Relaxed structures: Ba2ScSnO6

In Ba2ScSnO6, one Sn atom in 4 was replaced by In, Hf or Bi. All runs used one cell of 40 atoms, in which the atoms and the lattice relaxed.

Ba2ScSnO6 (Fm-3m), relaxed in HSE06:
{"group": "Fm-3m", "cell": {"a": 8.302}, "sites": [["Ba", "8c", 0.25, 0.25, 0.25], ["O", "24e", 0, 0, 0.2523], ["Sc", "4a", 0, 0, 0], ["Sn", "4b", 0, 0, 0.5]]}

In substituting for Sn in Ba2ScSnO6 (Fm-3m), 1 in 4, relaxed in r2SCAN:
{"group": "Pm-3m", "cell": {"a": 8.338}, "sites": [["Ba", "8g", 0.251, 0.251, 0.251], ["In", "1b", 0.5, 0.5, 0.5], ["O", "6e", 0, 0, 0.2521], ["O", "6f", 0.2455, 0.5, 0.5], ["O", "12h", 0, 0.2471, 0.5], ["Sc", "1a", 0, 0, 0], ["Sc", "3c", 0, 0.5, 0.5], ["Sn", "3d", 0, 0, 0.5]]}

In substituting for Sn in Ba2ScSnO6 (Fm-3m), 1 in 4, relaxed in PBEsol:
{"group": "Pm-3m", "cell": {"a": 8.294}, "sites": [["Ba", "8g", 0.2511, 0.2511, 0.2511], ["In", "1b", 0.5, 0.5, 0.5], ["O", "6e", 0, 0, 0.2512], ["O", "6f", 0.2452, 0.5, 0.5], ["O", "12h", 0, 0.2482, 0.5], ["Sc", "1a", 0, 0, 0], ["Sc", "3c", 0, 0.5, 0.5], ["Sn", "3d", 0, 0, 0.5]]}

In substituting for Sn in Ba2ScSnO6 (Fm-3m), 1 in 4, relaxed in HSE06:
{"group": "Pm-3m", "cell": {"a": 8.322}, "sites": [["Ba", "8g", 0.2504, 0.2504, 0.2504], ["In", "1b", 0.5, 0.5, 0.5], ["O", "6e", 0, 0, 0.2523], ["O", "6f", 0.2455, 0.5, 0.5], ["O", "12h", 0, 0.2469, 0.5], ["Sc", "1a", 0, 0, 0], ["Sc", "3c", 0, 0.5, 0.5], ["Sn", "3d", 0, 0, 0.5]]}

Hf substituting for Sn in Ba2ScSnO6 (Fm-3m), 1 in 4, relaxed in r2SCAN:
{"group": "Pm-3m", "cell": {"a": 8.329}, "sites": [["Ba", "8g", 0.2491, 0.2491, 0.2491], ["Hf", "1b", 0.5, 0.5, 0.5], ["O", "6e", 0, 0, 0.2521], ["O", "6f", 0.251, 0.5, 0.5], ["O", "12h", 0, 0.2476, 0.5], ["Sc", "1a", 0, 0, 0], ["Sc", "3c", 0, 0.5, 0.5], ["Sn", "3d", 0, 0, 0.5]]}

Hf substituting for Sn in Ba2ScSnO6 (Fm-3m), 1 in 4, relaxed in PBEsol:
{"group": "Pm-3m", "cell": {"a": 8.285}, "sites": [["Ba", "8g", 0.2492, 0.2492, 0.2492], ["Hf", "1b", 0.5, 0.5, 0.5], ["O", "6e", 0, 0, 0.2511], ["O", "6f", 0.2507, 0.5, 0.5], ["O", "12h", 0, 0.2487, 0.5], ["Sc", "1a", 0, 0, 0], ["Sc", "3c", 0, 0.5, 0.5], ["Sn", "3d", 0, 0, 0.5]]}

Hf substituting for Sn in Ba2ScSnO6 (Fm-3m), 1 in 4, relaxed in HSE06:
{"group": "Pm-3m", "cell": {"a": 8.316}, "sites": [["Ba", "8g", 0.248, 0.248, 0.248], ["Hf", "1b", 0.5, 0.5, 0.5], ["O", "6e", 0, 0, 0.2522], ["O", "6f", 0.2508, 0.5, 0.5], ["O", "12h", 0, 0.2474, 0.5], ["Sc", "1a", 0, 0, 0], ["Sc", "3c", 0, 0.5, 0.5], ["Sn", "3d", 0, 0, 0.5]]}

Bi substituting for Sn in Ba2ScSnO6 (Fm-3m), 1 in 4, relaxed in r2SCAN:
{"group": "Pm-3m", "cell": {"a": 8.335}, "sites": [["Ba", "8g", 0.2481, 0.2481, 0.2481], ["Bi", "1b", 0.5, 0.5, 0.5], ["O", "6e", 0, 0, 0.252], ["O", "6f", 0.2504, 0.5, 0.5], ["O", "12h", 0, 0.248, 0.5], ["Sc", "1a", 0, 0, 0], ["Sc", "3c", 0, 0.5, 0.5], ["Sn", "3d", 0, 0, 0.5]]}

Bi substituting for Sn in Ba2ScSnO6 (Fm-3m), 1 in 4, relaxed in PBEsol:
{"group": "Pm-3m", "cell": {"a": 8.294}, "sites": [["Ba", "8g", 0.2478, 0.2478, 0.2478], ["Bi", "1b", 0.5, 0.5, 0.5], ["O", "6e", 0, 0, 0.2509], ["O", "6f", 0.2493, 0.5, 0.5], ["O", "12h", 0, 0.2489, 0.5], ["Sc", "1a", 0, 0, 0], ["Sc", "3c", 0, 0.5, 0.5], ["Sn", "3d", 0, 0, 0.5]]}

Bi substituting for Sn in Ba2ScSnO6 (Fm-3m), 1 in 4, relaxed in HSE06:
{"group": "Pm-3m", "cell": {"a": 8.315}, "sites": [["Ba", "8g", 0.2501, 0.2501, 0.2501], ["Bi", "1b", 0.5, 0.5, 0.5], ["O", "6e", 0, 0, 0.2523], ["O", "6f", 0.2513, 0.5, 0.5], ["O", "12h", 0, 0.2479, 0.5], ["Sc", "1a", 0, 0, 0], ["Sc", "3c", 0, 0.5, 0.5], ["Sn", "3d", 0, 0, 0.5]]}
